Relaxed structures: NaLiIn2Te4

In NaLiIn2Te4, every In atom was replaced by Al or Sc. Each began in the structure of NaLiIn2Te4, and the atoms and the lattice relaxed within its symmetry.

NaLiAl2Te4 (I-4), relaxed in r2SCAN:
{"group": "I-4", "cell": {"a": 6.759, "c": 11.338}, "sites": [["Al", "2b", 0, 0, 0.5], ["Al", "2c", 0, 0.5, 0.25], ["Li", "2d", 0, 0.5, 0.75], ["Na", "2a", 0, 0, 0], ["Te", "8g", 0.2105, 0.2391, 0.3684]]}

NaLiSc2Te4 (I-4), relaxed in r2SCAN:
{"group": "I-4", "cell": {"a": 6.798, "c": 12.598}, "sites": [["Li", "2d", 0, 0.5, 0.75], ["Na", "2a", 0, 0, 0], ["Sc", "2b", 0, 0, 0.5], ["Sc", "2c", 0, 0.5, 0.25], ["Te", "8g", 0.2274, 0.2357, 0.3671]]}
